Computed properties of Pt4Ag2InGa (P4/mmm)

Pt4Ag2InGa was built from Pt2AgGa (P4/mmm) by making a 1 + 1 superlattice of Ga and In (001) planes.

VASP relaxed the cell in r2SCAN, with PBE PAW potentials (Ga_d, Ag, In_d, Pt), a 450 eV cutoff, Gaussian smearing of 0.1 eV. A copy was also relaxed with PBEsol (VASP) and the machine-learned potential MACE-MPA-0.

Computing times, on virtual CPUs of a shared AMD EPYC server
Method | k-points | One run
r2SCAN (VASP) | 13×13×3 | not given
r2SCAN (GPAW) | 13×13×3 | 1.7 min on 8 CPUs
PBEsol (VASP) | 13×13×3 | not given
v2-sregTM (VASP) | 13×13×3 | not given
SCAN (VASP) | 13×13×3 | not given
MACE-MPA-0 | n/a | under 1 s on 1 CPU
One run is the wall time to compute the 8-atom cell from scratch, at fixed geometry with those k-points, plus any analysis of its bands, orbitals and charges, which differs between methods.

The density of states is a broadened average over interpolated bands, and can be 20% or more from the value at the Fermi level itself.

The crystal is tetragonal (P4/mmm). Its primitive cell in extended XYZ format, in Å:
8
Lattice="2.9428 0 0 0 2.9428 0 0 0 14.9115" pbc="T T T"
In 1.471 1.471 3.728
Ga 1.471 1.471 11.184
Ag 1.471 1.471 14.778
Ag 1.471 1.471 7.59
Pt 0 0 1.854
Pt 0 0 9.613
Pt 0 0 5.601
Pt 0 0 12.754

Method | Formation energy (eV/atom) | Volume per atom (Å³) | Bulk modulus (GPa) | Density of states within 0.4 eV of E_F (states/eV per atom)
r2SCAN | −0.360 | 16.14 | n/a | 0.26
PBEsol | −0.313 | 15.76 | n/a | 0.27
MACE-MPA-0 | −0.311 | 16.50 | 144 | n/a

It has no band gap in r2SCAN.

At 0 K, MACE-MPA-0 finds no imaginary vibration in a supercell of 32 atoms.